Relaxed structures: Li3SbNi2O6

Films of Li3SbNi2O6 with (010) faces were cut to different thicknesses. Each has the bulk's composition, and bare surfaces. The in-plane lattice was held at the bulk's, and all atoms relaxed.

Li3SbNi2O6 (C2/m), spin-polarized, relaxed in HSE06:
{"group": "C2/m", "cell": {"a": 5.173, "b": 8.951, "c": 5.137, "beta": 109.7}, "sites": [["Li", "2a", 0, 0, 0], ["Li", "4g", 0, 0.3255, 0], ["Ni", "4h", 0, 0.1664, 0.5], ["O", "4i", 0.2423, 0.5, 0.2731], ["O", "8j", 0.236, 0.3408, 0.7317], ["Sb", "2d", 0, 0.5, 0.5]]}

Li3SbNi2O6 (C2/m), spin-polarized, relaxed in r2SCAN+rVV10:
{"group": "C2/m", "cell": {"a": 5.156, "b": 8.928, "c": 5.096, "beta": 109.67}, "sites": [["Li", "2a", 0, 0, 0], ["Li", "4g", 0, 0.3227, 0], ["Ni", "4h", 0, 0.1663, 0.5], ["O", "4i", 0.2438, 0.5, 0.27], ["O", "8j", 0.2378, 0.3397, 0.7344], ["Sb", "2d", 0, 0.5, 0.5]]}

The (010) surface of Li3SbNi2O6 (C2/m), 4.5 Å film, spin-polarized, relaxed in HSE06:
12
Lattice="5.1299 -0.0062 0 -1.7361 4.8718 0 0 0 16.212" pbc="T T F"
O 3.244 1.228 6.726
Ni 1.697 2.433 6.746
O 0.15 3.637 6.726
Li 0 0 6.77
Sb 2.565 -0.003 8.106
O 0.893 1.139 8.106
Li -0.868 2.436 8.106
O 2.5 3.727 8.106
Li 0 0 9.442
O 3.244 1.228 9.486
Ni 1.697 2.433 9.466
O 0.15 3.637 9.486

The (010) surface of Li3SbNi2O6 (C2/m), 4.5 Å film, spin-polarized, relaxed in PBEsol:
12
Lattice="5.1032 -0.0002 0 -1.7213 4.8656 0 0 0 16.212" pbc="T T F"
Li 0 0 6.679
O 3.191 1.282 6.724
O 0.191 3.584 6.724
Ni 1.691 2.433 6.798
Sb 2.552 0 8.106
O 0.84 1.088 8.106
Li -0.861 2.433 8.106
O 2.542 3.777 8.106
Ni 1.691 2.433 9.414
Li 0 0 9.533
O 3.191 1.282 9.488
O 0.191 3.584 9.488

The (010) surface of Li3SbNi2O6 (C2/m), 4.5 Å film, spin-polarized, relaxed in r2SCAN:
12
Lattice="5.1213 -0.004 0 -1.7311 4.8734 0 0 0 16.212" pbc="T T F"
Li 0 0 6.727
O 3.241 1.236 6.72
Ni 1.695 2.435 6.745
O 0.149 3.633 6.72
Sb 2.561 -0.002 8.106
O 0.884 1.15 8.106
Li -0.866 2.437 8.106
O 2.506 3.72 8.106
Li 0 0 9.485
O 3.241 1.236 9.492
Ni 1.695 2.435 9.467
O 0.149 3.633 9.492

The (010) surface of Li3SbNi2O6 (C2/m), 4.5 Å film, spin-polarized, relaxed in r2SCAN+rVV10:
12
Lattice="5.098 -0.0074 0 -1.7265 4.8609 0 0 0 16.212" pbc="T T F"
Li 0 0 6.72
O 3.232 1.231 6.719
Ni 1.686 2.427 6.742
O 0.14 3.623 6.719
Sb 2.549 -0.004 8.106
O 0.877 1.149 8.106
Li -0.863 2.43 8.106
O 2.495 3.704 8.106
Li 0 0 9.492
O 3.232 1.231 9.493
Ni 1.686 2.427 9.47
O 0.14 3.623 9.493

The (010) surface of Li3SbNi2O6 (C2/m), 8.9 Å film, spin-polarized, relaxed in HSE06:
24
Lattice="5.1299 -0.0062 0 -1.7361 4.8718 0 0 0 20.6854" pbc="T T F"
O 3.283 1.238 6.741
O 0.111 3.627 6.741
Li 0 0 6.846
Ni 1.697 2.433 6.751
Li -0.868 2.436 7.98
Sb 2.565 -0.003 8.062
O 0.939 1.16 8.078
O 2.455 3.705 8.078
O 3.325 1.127 9.544
O 0.069 3.739 9.544
Ni 1.697 2.433 9.61
Li 0 0 9.784
Li -0.868 2.436 10.902
Ni 2.565 -0.003 11.076
O 0.937 1.303 11.142
O 2.457 3.563 11.142
O 3.323 1.269 12.608
Sb 1.697 2.433 12.624
O 0.071 3.596 12.608
Li 0 0 12.705
Li -0.868 2.436 13.839
Ni 2.565 -0.003 13.935
O 0.979 1.191 13.944
O 2.414 3.674 13.944

The (010) surface of Li3SbNi2O6 (C2/m), 8.9 Å film, spin-polarized, relaxed in PBEsol:
24
Lattice="5.1032 -0.0002 0 -1.7213 4.8656 0 0 0 20.6854" pbc="T T F"
O 3.26 1.259 6.726
O 0.122 3.606 6.726
Li 0 0 6.756
Ni 1.691 2.433 6.762
Li -0.861 2.433 7.975
Sb 2.552 0 8.059
O 0.909 1.18 8.081
O 2.472 3.685 8.081
O 3.309 1.136 9.57
Ni 1.691 2.433 9.605
O 0.073 3.73 9.57
Li 0 0 9.806
Li -0.861 2.433 10.88
Ni 2.552 0 11.081
O 0.934 1.297 11.116
O 2.448 3.569 11.116
O 3.333 1.253 12.605
Sb 1.691 2.433 12.626
O 0.049 3.613 12.605
Li 0 0 12.71
Ni 2.552 0 13.924
Li -0.861 2.433 13.929
O 0.982 1.173 13.959
O 2.4 3.692 13.959

The (010) surface of Li3SbNi2O6 (C2/m), 8.9 Å film, spin-polarized, relaxed in r2SCAN:
24
Lattice="5.1213 -0.004 0 -1.7311 4.8734 0 0 0 20.6854" pbc="T T F"
O 3.278 1.247 6.735
Ni 1.695 2.435 6.748
O 0.112 3.622 6.735
Li 0 0 6.799
Li -0.866 2.437 7.989
Sb 2.561 -0.002 8.06
O 0.927 1.169 8.079
O 2.463 3.7 8.079
O 3.325 1.132 9.552
Ni 1.695 2.435 9.608
O 0.065 3.738 9.552
Li 0 0 9.788
Li -0.866 2.437 10.897
Ni 2.561 -0.002 11.078
O 0.931 1.301 11.134
O 2.459 3.568 11.134
O 3.329 1.264 12.606
Sb 1.695 2.435 12.626
O 0.062 3.606 12.606
Li 0 0 12.697
Ni 2.561 -0.002 13.937
Li -0.866 2.437 13.886
O 0.978 1.185 13.95
O 2.413 3.684 13.95

The (010) surface of Li3SbNi2O6 (C2/m), 8.9 Å film, spin-polarized, relaxed in r2SCAN+rVV10:
24
Lattice="5.098 -0.0074 0 -1.7265 4.8609 0 0 0 20.6854" pbc="T T F"
O 3.267 1.242 6.74
O 0.104 3.611 6.74
Li 0 0 6.794
Ni 1.686 2.427 6.752
Li -0.863 2.43 8.005
Sb 2.549 -0.004 8.066
O 0.917 1.167 8.087
O 2.454 3.687 8.087
O 3.314 1.129 9.554
Ni 1.686 2.427 9.609
O 0.057 3.724 9.554
Li 0 0 9.786
Li -0.863 2.43 10.9
Ni 2.549 -0.004 11.077
O 0.921 1.294 11.131
O 2.451 3.56 11.131
O 3.318 1.256 12.599
Sb 1.686 2.427 12.62
O 0.054 3.597 12.599
Li 0 0 12.68
Ni 2.549 -0.004 13.934
O 0.968 1.181 13.946
Li -0.863 2.43 13.891
O 2.404 3.673 13.946

The (010) surface of Li3SbNi2O6 (C2/m), 13.4 Å film, spin-polarized, relaxed in HSE06:
36
Lattice="5.1299 -0.0062 0 -1.7361 4.8718 0 0 0 25.1589" pbc="T T F"
O 3.28 1.239 6.738
O 0.113 3.627 6.738
Li 0 0 6.839
Ni 1.697 2.433 6.75
Li -0.868 2.436 7.996
Sb 2.565 -0.003 8.06
O 0.935 1.159 8.079
O 2.459 3.707 8.079
O 3.315 1.134 9.537
O 0.079 3.732 9.537
Ni 1.697 2.433 9.602
Li 0 0 9.741
Li -0.868 2.436 10.989
Ni 2.565 -0.003 11.082
O 0.906 1.29 11.15
O 2.487 3.576 11.15
Li 0 0 12.579
O 3.275 1.249 12.579
Sb 1.697 2.433 12.579
O 0.119 3.617 12.579
O 0.906 1.29 14.009
O 2.487 3.576 14.009
Ni 2.565 -0.003 14.077
Li -0.868 2.436 14.17
Li 0 0 15.418
O 3.315 1.134 15.622
Ni 1.697 2.433 15.557
O 0.079 3.732 15.622
Sb 2.565 -0.003 17.099
O 0.935 1.159 17.08
O 2.459 3.707 17.08
Li -0.868 2.436 17.163
Li 0 0 18.32
O 3.28 1.239 18.421
Ni 1.697 2.433 18.409
O 0.113 3.627 18.421

The (010) surface of Li3SbNi2O6 (C2/m), 13.4 Å film, spin-polarized, relaxed in PBEsol:
36
Lattice="5.1032 -0.0002 0 -1.7213 4.8656 0 0 0 25.1589" pbc="T T F"
O 3.258 1.259 6.724
O 0.123 3.607 6.724
Li 0 0 6.751
Ni 1.691 2.433 6.763
Li -0.861 2.433 7.991
Sb 2.552 0 8.059
O 0.906 1.18 8.085
O 2.475 3.686 8.085
O 3.302 1.145 9.562
Ni 1.691 2.433 9.599
O 0.08 3.721 9.562
Li 0 0 9.764
Li -0.861 2.433 10.944
Ni 2.552 0 11.084
O 0.902 1.28 11.128
O 2.48 3.586 11.128
Li 0 0 12.579
O 3.281 1.227 12.579
Sb 1.691 2.433 12.579
O 0.101 3.638 12.579
O 0.902 1.28 14.031
O 2.48 3.586 14.031
Ni 2.552 0 14.075
Li -0.861 2.433 14.215
Li 0 0 15.394
O 3.302 1.145 15.597
Ni 1.691 2.433 15.56
O 0.08 3.721 15.597
Sb 2.552 0 17.1
O 0.906 1.18 17.074
O 2.475 3.686 17.074
Li -0.861 2.433 17.168
Li 0 0 18.408
O 3.258 1.259 18.435
Ni 1.691 2.433 18.396
O 0.123 3.607 18.435

The (010) surface of Li3SbNi2O6 (C2/m), 13.4 Å film, spin-polarized, relaxed in r2SCAN:
36
Lattice="5.1213 -0.004 0 -1.7311 4.8734 0 0 0 25.1589" pbc="T T F"
O 3.276 1.248 6.732
Ni 1.695 2.435 6.747
O 0.114 3.622 6.732
Li 0 0 6.792
Li -0.866 2.437 8.003
Sb 2.561 -0.002 8.058
O 0.924 1.168 8.08
O 2.466 3.701 8.08
O 3.316 1.139 9.544
O 0.074 3.73 9.544
Ni 1.695 2.435 9.6
Li 0 0 9.75
Li -0.866 2.437 10.972
Ni 2.561 -0.002 11.083
O 0.902 1.287 11.142
O 2.488 3.583 11.142
Li 0 0 12.579
O 3.281 1.244 12.579
Sb 1.695 2.435 12.579
O 0.109 3.625 12.579
O 0.902 1.287 14.017
O 2.488 3.583 14.017
Ni 2.561 -0.002 14.076
Li -0.866 2.437 14.187
Li 0 0 15.409
O 3.316 1.139 15.615
Ni 1.695 2.435 15.559
O 0.074 3.73 15.615
Sb 2.561 -0.002 17.101
O 0.924 1.168 17.078
O 2.466 3.701 17.078
Li -0.866 2.437 17.156
Li 0 0 18.367
O 3.276 1.248 18.427
Ni 1.695 2.435 18.412
O 0.114 3.622 18.427

The (010) surface of Li3SbNi2O6 (C2/m), 13.4 Å film, spin-polarized, relaxed in r2SCAN+rVV10:
36
Lattice="5.098 -0.0074 0 -1.7265 4.8609 0 0 0 25.1589" pbc="T T F"
O 3.265 1.242 6.743
O 0.106 3.611 6.743
Li 0 0 6.795
Ni 1.686 2.427 6.758
Li -0.863 2.43 8.025
Sb 2.549 -0.004 8.07
O 0.914 1.166 8.095
O 2.457 3.688 8.095
O 3.306 1.137 9.553
Ni 1.686 2.427 9.608
O 0.065 3.717 9.553
Li 0 0 9.757
Li -0.863 2.43 10.976
Ni 2.549 -0.004 11.087
O 0.894 1.279 11.145
O 2.478 3.574 11.145
Li 0 0 12.579
O 3.273 1.239 12.579
Sb 1.686 2.427 12.579
O 0.099 3.615 12.579
O 0.894 1.279 14.014
O 2.478 3.574 14.014
Ni 2.549 -0.004 14.071
Li -0.863 2.43 14.183
Li 0 0 15.402
O 3.306 1.137 15.606
Ni 1.686 2.427 15.551
O 0.065 3.717 15.606
Sb 2.549 -0.004 17.088
O 0.914 1.166 17.064
Li -0.863 2.43 17.134
O 2.457 3.688 17.064
Li 0 0 18.364
O 3.265 1.242 18.416
Ni 1.686 2.427 18.401
O 0.106 3.611 18.416
